Relaxed structures: Zr2Ti2VN5

Biaxial strain was applied to Zr2Ti2VN5 in the (0001) plane. Positive strain is tensile. Indices refer to the conventional cell of the ordered crystal (R-3m). The atoms and the rest of the lattice relaxed, so that the only stress is the imposed one.

Zr2Ti2VN5 (R-3m), relaxed in PBE (SIESTA):
{"group": "R-3m", "cell": {"a": 3.102, "c": 37.823}, "sites": [["N", "3b", 0, 0, 0.5], ["N", "6c", 0, 0, 0.0932], ["N", "6c", 0, 0, 0.303], ["Ti", "6c", 0, 0, 0.3948], ["V", "3a", 0, 0, 0], ["Zr", "6c", 0, 0, 0.203]]}

Zr2Ti2VN5 (R-3m), -1.6% biaxial strain in the (0001) plane, relaxed in PBEsol (VASP):
{"group": "R-3m", "cell": {"a": 3.013, "c": 37.928}, "sites": [["N", "3b", 0, 0, 0.5], ["N", "6c", 0, 0, 0.0926], ["N", "6c", 0, 0, 0.3032], ["Ti", "6c", 0, 0, 0.3949], ["V", "3a", 0, 0, 0], ["Zr", "6c", 0, 0, 0.2032]]}

Zr2Ti2VN5 (R-3m), -1.6% biaxial strain in the (0001) plane, relaxed in PBE (SIESTA):
{"group": "R-3m", "cell": {"a": 3.052, "c": 38.316}, "sites": [["N", "3b", 0, 0, 0.5], ["N", "6c", 0, 0, 0.0929], ["N", "6c", 0, 0, 0.303], ["Ti", "6c", 0, 0, 0.395], ["V", "3a", 0, 0, 0], ["Zr", "6c", 0, 0, 0.2031]]}

Zr2Ti2VN5 (R-3m), -0.8% biaxial strain in the (0001) plane, relaxed in PBEsol (VASP):
{"group": "R-3m", "cell": {"a": 3.037, "c": 37.676}, "sites": [["N", "3b", 0, 0, 0.5], ["N", "6c", 0, 0, 0.0927], ["N", "6c", 0, 0, 0.3032], ["Ti", "6c", 0, 0, 0.3948], ["V", "3a", 0, 0, 0], ["Zr", "6c", 0, 0, 0.2032]]}

Zr2Ti2VN5 (R-3m), -0.8% biaxial strain in the (0001) plane, relaxed in PBE (SIESTA):
{"group": "R-3m", "cell": {"a": 3.077, "c": 38.068}, "sites": [["N", "3b", 0, 0, 0.5], ["N", "6c", 0, 0, 0.093], ["N", "6c", 0, 0, 0.303], ["Ti", "6c", 0, 0, 0.3949], ["V", "3a", 0, 0, 0], ["Zr", "6c", 0, 0, 0.203]]}

Zr2Ti2VN5 (R-3m), +0.8% biaxial strain in the (0001) plane, relaxed in PBEsol (VASP):
{"group": "R-3m", "cell": {"a": 3.086, "c": 37.162}, "sites": [["N", "3b", 0, 0, 0.5], ["N", "6c", 0, 0, 0.093], ["N", "6c", 0, 0, 0.3032], ["Ti", "6c", 0, 0, 0.3945], ["V", "3a", 0, 0, 0], ["Zr", "6c", 0, 0, 0.2031]]}

Zr2Ti2VN5 (R-3m), +0.8% biaxial strain in the (0001) plane, relaxed in PBE (SIESTA):
{"group": "R-3m", "cell": {"a": 3.126, "c": 37.577}, "sites": [["N", "3b", 0, 0, 0.5], ["N", "6c", 0, 0, 0.0934], ["N", "6c", 0, 0, 0.3029], ["Ti", "6c", 0, 0, 0.3947], ["V", "3a", 0, 0, 0], ["Zr", "6c", 0, 0, 0.203]]}

Zr2Ti2VN5 (R-3m), +1.6% biaxial strain in the (0001) plane, relaxed in PBEsol (VASP):
{"group": "R-3m", "cell": {"a": 3.111, "c": 36.903}, "sites": [["N", "3b", 0, 0, 0.5], ["N", "6c", 0, 0, 0.0932], ["N", "6c", 0, 0, 0.3031], ["Ti", "6c", 0, 0, 0.3944], ["V", "3a", 0, 0, 0], ["Zr", "6c", 0, 0, 0.2031]]}

Zr2Ti2VN5 (R-3m), +1.6% biaxial strain in the (0001) plane, relaxed in PBE (SIESTA):
{"group": "R-3m", "cell": {"a": 3.151, "c": 37.335}, "sites": [["N", "3b", 0, 0, 0.5], ["N", "6c", 0, 0, 0.0935], ["N", "6c", 0, 0, 0.3029], ["Ti", "6c", 0, 0, 0.3946], ["V", "3a", 0, 0, 0], ["Zr", "6c", 0, 0, 0.203]]}

Zr2Ti2VN5 (R-3m), +1.6% biaxial strain in the (0001) plane, other dimensions held, relaxed in PBEsol (VASP):
{"group": "R-3m", "cell": {"a": 3.111, "c": 37.421}, "sites": [["N", "3b", 0, 0, 0.5], ["N", "6c", 0, 0, 0.0932], ["N", "6c", 0, 0, 0.3031], ["Ti", "6c", 0, 0, 0.3945], ["V", "3a", 0, 0, 0], ["Zr", "6c", 0, 0, 0.2031]]}

Zr2Ti2VN5 (R-3m), +1.6% biaxial strain in the (0001) plane, other dimensions held, relaxed in PBE (SIESTA):
{"group": "R-3m", "cell": {"a": 3.151, "c": 37.824}, "sites": [["N", "3b", 0, 0, 0.5], ["N", "6c", 0, 0, 0.0935], ["N", "6c", 0, 0, 0.3029], ["Ti", "6c", 0, 0, 0.3947], ["V", "3a", 0, 0, 0], ["Zr", "6c", 0, 0, 0.203]]}
